Crystal record: TiCu2Al (F-43m)

TiCu2Al was built from TiCu2Ga (F-43m) by replacing Ga by Al.

Method
Structure relaxed by r2SCAN in our DFT code. Relaxed separately: the hybrid HSE06 (our DFT code).

Computing times, on virtual CPUs of a shared Intel Xeon server
Method | k-points | One run
r2SCAN (our DFT code) | 10×10×10 | 31 s on 1 CPU
LAK (VASP) | 10×10×10 | not given
HISS (our DFT code) | 8×8×8 | 72 s on 2 CPUs
HSE06 (our DFT code) | 8×8×8 | 63 s on 2 CPUs
One run is the wall time to compute the 4-atom cell from scratch, at fixed geometry with those k-points, plus any analysis of its bands, orbitals and charges, which differs between methods.

The plasma energy is the unscreened one, from the bands' slopes on the Fermi surface, which was sampled on a fine grid of its own, and not on the k-mesh. It is not the plasmon's energy, which is shifted by transitions between bands. Among metals that have been measured, Drude fits to optical data mostly come within 10% of such values for simple and noble metals. They are up to about 40% lower for transition metals and their compounds, and lower still for strongly correlated ones. The resistivity is only the part that phonons cause in a perfect, ordered crystal, by the Boltzmann equation with harmonic phonons and no thermal expansion. In tests, half of 74 compounds measured 1.1 to 2 times r2SCAN's value, or 1.2 to 2.1 times PBEsol's, in part from their defects. A quarter measured more, carbides often several times as much, and a few about a third less than was computed. HSE06 tends to make a metal's bands too wide and its moments too large, so a GGA is often nearer to measurement.

Properties
Formation energy (eV/atom): r2SCAN gives −0.170, HSE06 gives −0.135
Volume per atom (Å³): r2SCAN gives 13.45, HSE06 gives 13.72
Resistivity from phonons at 300 K (mean over directions), in μΩ cm: r2SCAN gives 30.7
Drude plasma energy (mean over directions), in eV: r2SCAN gives 4.13

It has no band gap in r2SCAN, and the states at the Fermi level are mainly Ti d. It has none in HISS or HSE06 either.

Experiment
A sample of this composition has been made, with a cell that fits Fm-3m (quoted by Guo et al., 2024).

Stability
At 0 K, r2SCAN finds no imaginary vibration in a supercell of 256 atoms, though the machine-learned potential SevenNet-0 finds it unstable, with imaginary vibration in a supercell of 32 atoms (down to 93i cm⁻¹).

Structure
{"space_group": "F-43m (No. 216)", "abc_angstrom": [5.993, 5.993, 5.993], "angles": [90, 90, 90], "sites": [["Ti", "4b", 0, 0, 0.5], ["Cu", "4a", 0, 0, 0], ["Cu", "4c", 0.25, 0.25, 0.25], ["Al", "4d", 0.25, 0.25, 0.75]]}